Relaxed structures: K5AuBi2

One point defect at a time was put into K5AuBi2: K vacancy (next to 6 Bi and 8 K); K-on-Au antisite; Au-on-Bi antisite. The perfect cell has 32 atoms. Its lattice was held, and the atoms relaxed.

K5AuBi2 (R-3m), relaxed in r2SCAN (VASP):
{"group": "R-3m", "cell": {"a": 6.029, "c": 29.398}, "sites": [["Au", "3b", 0, 0, 0.5], ["Bi", "6c", 0, 0, 0.4069], ["K", "3a", 0, 0, 0], ["K", "6c", 0, 0, 0.1332], ["K", "6c", 0, 0, 0.2826]]}

A neutral K vacancy (next to 6 Bi and 8 K) in K5AuBi2 (R-3m), 32-atom cell, spin-polarized, relaxed in r2SCAN (VASP):
{"group": "R-3m", "cell": {"a": 12.058, "c": 29.398}, "sites": [["Au", "3b", 0, 0, 0.5], ["Au", "9d", 0, 0.5, 0.5], ["Bi", "6c", 0, 0, 0.4066], ["Bi", "18h", 0.0096, 0.5048, 0.4082], ["K", "6c", 0, 0, 0.1276], ["K", "6c", 0, 0, 0.2837], ["K", "9e", 0, 0.5, 0], ["K", "18h", 0.0025, 0.5012, 0.1334], ["K", "18h", 0.0173, 0.5087, 0.7138]]}

A neutral K vacancy (next to 6 Bi and 8 K) in K5AuBi2 (R-3m), 32-atom cell, spin-polarized, relaxed in PBEsol (VASP):
{"group": "R-3m", "cell": {"a": 11.979, "c": 29.109}, "sites": [["Au", "3b", 0, 0, 0.5], ["Au", "9d", 0, 0.5, 0.5], ["Bi", "6c", 0, 0, 0.4065], ["Bi", "18h", 0.009, 0.5045, 0.4077], ["K", "6c", 0, 0, 0.1261], ["K", "6c", 0, 0, 0.282], ["K", "9e", 0, 0.5, 0], ["K", "18h", 0.0008, 0.5004, 0.1334], ["K", "18h", 0.0176, 0.5088, 0.7142]]}

A neutral K-on-Au antisite in K5AuBi2 (R-3m), 32-atom cell, relaxed in r2SCAN (VASP):
32
Lattice="-6.0289 -3.4808 9.7993 6.0289 -3.4808 9.7993 0 6.9616 9.7993" pbc="T T T"
K -0.008 0.068 3.875
Bi 0.053 3.568 7.641
Bi 2.995 -1.674 7.675
Bi -2.918 -1.541 7.847
K 0.028 0.105 8.358
K 5.985 -3.418 9.79
K 0.076 -3.328 9.808
K -2.983 1.756 9.836
K -3.026 -1.791 11.31
K 3.058 -1.63 11.259
K -0.052 3.556 11.296
Bi 0.037 0.038 11.946
K -0.088 -3.311 13.639
K -2.93 1.095 13.63
K 2.968 1.703 13.57
Au -3.045 -5.137 14.731
Au 0.062 0.032 14.689
K -3.505 4.237 14.702
K 3.04 -1.705 15.742
K 0.203 3.49 15.784
K -3.046 -1.802 15.863
Bi -0.075 0.033 17.408
K 0.047 -3.459 18.123
K 2.96 1.72 18.095
K -3 1.914 18.21
K -2.966 -1.602 19.613
K 0.107 0.114 21.021
Bi 3.086 1.963 21.561
Bi 0.02 -3.382 21.776
Bi -2.988 1.707 21.812
Au 0.007 -3.422 24.509
K -0.569 -0.179 25.597

A neutral K-on-Au antisite in K5AuBi2 (R-3m), 32-atom cell, relaxed in PBEsol (VASP):
32
Lattice="-5.9896 -3.4581 9.703 5.9896 -3.4581 9.703 0 6.9162 9.703" pbc="T T T"
K -0.001 0.071 3.824
Bi 2.98 -1.675 7.603
Bi 0.049 3.539 7.574
Bi -2.892 -1.525 7.819
K 0.041 0.104 8.254
K 5.941 -3.401 9.688
K 0.071 -3.312 9.712
K -2.968 1.733 9.743
K -3.013 -1.793 11.237
K 3.03 -1.606 11.168
K -0.058 3.526 11.207
Bi 0.022 0.035 11.827
K 2.945 1.686 13.431
K -0.101 -3.29 13.498
K -2.926 1.107 13.495
Au -3.024 -5.112 14.583
Au 0.05 0.028 14.55
K -3.422 4.303 14.558
K 3.018 -1.686 15.601
K 0.216 3.451 15.639
K -3.026 -1.792 15.711
Bi -0.079 0.024 17.252
K 0.04 -3.442 17.924
K 2.937 1.697 17.884
K -2.985 1.903 17.999
K -2.942 -1.578 19.42
K 0.11 0.108 20.846
Bi 3.061 1.964 21.303
Bi 0.019 -3.368 21.552
Bi -2.973 1.683 21.585
Au 0.001 -3.411 24.267
K -0.547 -0.185 25.341

A neutral Au-on-Bi antisite in K5AuBi2 (R-3m), 32-atom cell, spin-polarized, relaxed in r2SCAN (VASP):
{"group": "R3m", "cell": {"a": 12.058, "c": 29.398}, "sites": [["Au", "3a", 0, 0, 0.9006], ["Au", "3a", 0, 0, 0.9929], ["Au", "9b", 0.0009, 0.5004, 0.0008], ["Bi", "3a", 0, 0, 0.0883], ["Bi", "9b", 0.0014, 0.5007, 0.0938], ["Bi", "9b", 0.1682, 0.3365, 0.2411], ["K", "3a", 0, 0, 0.219], ["K", "3a", 0, 0, 0.3698], ["K", "3a", 0, 0, 0.5035], ["K", "3a", 0, 0, 0.6328], ["K", "3a", 0, 0, 0.78], ["K", "9b", 0.0001, 0.5, 0.7837], ["K", "9b", 0.0007, 0.5004, 0.4972], ["K", "9b", 0.0007, 0.5004, 0.3662], ["K", "9b", 0.168, 0.336, 0.9691], ["K", "9b", 0.1751, 0.3502, 0.5525]]}

A neutral Au-on-Bi antisite in K5AuBi2 (R-3m), 32-atom cell, spin-polarized, relaxed in PBEsol (VASP):
{"group": "R3m", "cell": {"a": 11.979, "c": 29.109}, "sites": [["Au", "3a", 0, 0, 0.9018], ["Au", "3a", 0, 0, 0.9936], ["Au", "9b", 0.0008, 0.5004, 0.0007], ["Bi", "3a", 0, 0, 0.0878], ["Bi", "9b", 0.0011, 0.5005, 0.0941], ["Bi", "9b", 0.1682, 0.3365, 0.2406], ["K", "3a", 0, 0, 0.2204], ["K", "3a", 0, 0, 0.3699], ["K", "3a", 0, 0, 0.5031], ["K", "3a", 0, 0, 0.6322], ["K", "3a", 0, 0, 0.7802], ["K", "9b", 0.0038, 0.5019, 0.3664], ["K", "9b", 0.1669, 0.3338, 0.1157], ["K", "9b", 0.1672, 0.3344, 0.8308], ["K", "9b", 0.1678, 0.3356, 0.9689], ["K", "9b", 0.1746, 0.3491, 0.553]]}
